Relaxed structures: NiRu

Biaxial strain was applied to NiRu in the (0001) plane. Positive strain is tensile. Indices refer to the conventional cell of the ordered crystal (R-3m). On the cubic axes of the simpler crystal in which Ru and Ni aren't told apart, (0001) is of the type {111}. The atoms and the rest of the lattice relaxed, so that the only stress is the imposed one.

NiRu (R-3m), relaxed in r2SCAN (VASP):
{"group": "R-3m", "cell": {"a": 2.617, "c": 24.783}, "sites": [["Ni", "6c", 0, 0, 0.1272], ["Ru", "6c", 0, 0, 0.3763]]}

NiRu (R-3m), relaxed in PBE (SIESTA):
{"group": "R-3m", "cell": {"a": 2.639, "c": 25.063}, "sites": [["Ni", "6c", 0, 0, 0.1269], ["Ru", "6c", 0, 0, 0.3762]]}

NiRu (R-3m), +1.2% biaxial strain in the (0001) plane, relaxed in PBEsol (VASP):
{"group": "R-3m", "cell": {"a": 2.637, "c": 24.517}, "sites": [["Ni", "6c", 0, 0, 0.1272], ["Ru", "6c", 0, 0, 0.3763]]}

NiRu (R-3m), +1.2% biaxial strain in the (0001) plane, relaxed in r2SCAN (VASP):
{"group": "R-3m", "cell": {"a": 2.648, "c": 24.61}, "sites": [["Ni", "6c", 0, 0, 0.1273], ["Ru", "6c", 0, 0, 0.3762]]}

NiRu (R-3m), +1.2% biaxial strain in the (0001) plane, relaxed in PBE (SIESTA):
{"group": "R-3m", "cell": {"a": 2.67, "c": 24.9}, "sites": [["Ni", "6c", 0, 0, 0.127], ["Ru", "6c", 0, 0, 0.3761]]}

NiRu (R-3m), +2.4% biaxial strain in the (0001) plane, relaxed in PBEsol (VASP):
{"group": "R-3m", "cell": {"a": 2.668, "c": 24.352}, "sites": [["Ni", "6c", 0, 0, 0.1272], ["Ru", "6c", 0, 0, 0.3763]]}

NiRu (R-3m), +2.4% biaxial strain in the (0001) plane, relaxed in r2SCAN (VASP):
{"group": "R-3m", "cell": {"a": 2.68, "c": 24.443}, "sites": [["Ni", "6c", 0, 0, 0.1273], ["Ru", "6c", 0, 0, 0.3762]]}

NiRu (R-3m), +2.4% biaxial strain in the (0001) plane, relaxed in PBE (SIESTA):
{"group": "R-3m", "cell": {"a": 2.702, "c": 24.734}, "sites": [["Ni", "6c", 0, 0, 0.1271], ["Ru", "6c", 0, 0, 0.3761]]}

NiRu (R-3m), +3.6% biaxial strain in the (0001) plane, relaxed in PBEsol (VASP):
{"group": "R-3m", "cell": {"a": 2.699, "c": 24.189}, "sites": [["Ni", "6c", 0, 0, 0.1273], ["Ru", "6c", 0, 0, 0.3763]]}

NiRu (R-3m), +3.6% biaxial strain in the (0001) plane, relaxed in r2SCAN (VASP):
{"group": "R-3m", "cell": {"a": 2.711, "c": 24.276}, "sites": [["Ni", "6c", 0, 0, 0.1274], ["Ru", "6c", 0, 0, 0.3762]]}

NiRu (R-3m), +3.6% biaxial strain in the (0001) plane, relaxed in PBE (SIESTA):
{"group": "R-3m", "cell": {"a": 2.734, "c": 24.569}, "sites": [["Ni", "6c", 0, 0, 0.1271], ["Ru", "6c", 0, 0, 0.3761]]}

NiRu (R-3m), +3.6% biaxial strain in the (0001) plane, other dimensions held, relaxed in PBEsol (VASP):
{"group": "R-3m", "cell": {"a": 2.699, "c": 24.684}, "sites": [["Ni", "6c", 0, 0, 0.1269], ["Ru", "6c", 0, 0, 0.3758]]}

NiRu (R-3m), +3.6% biaxial strain in the (0001) plane, other dimensions held, relaxed in r2SCAN (VASP):
{"group": "R-3m", "cell": {"a": 2.711, "c": 24.783}, "sites": [["Ni", "6c", 0, 0, 0.1271], ["Ru", "6c", 0, 0, 0.3757]]}

NiRu (R-3m), +3.6% biaxial strain in the (0001) plane, other dimensions held, relaxed in PBE (SIESTA):
{"group": "R-3m", "cell": {"a": 2.734, "c": 25.074}, "sites": [["Ni", "6c", 0, 0, 0.1267], ["Ru", "6c", 0, 0, 0.3756]]}
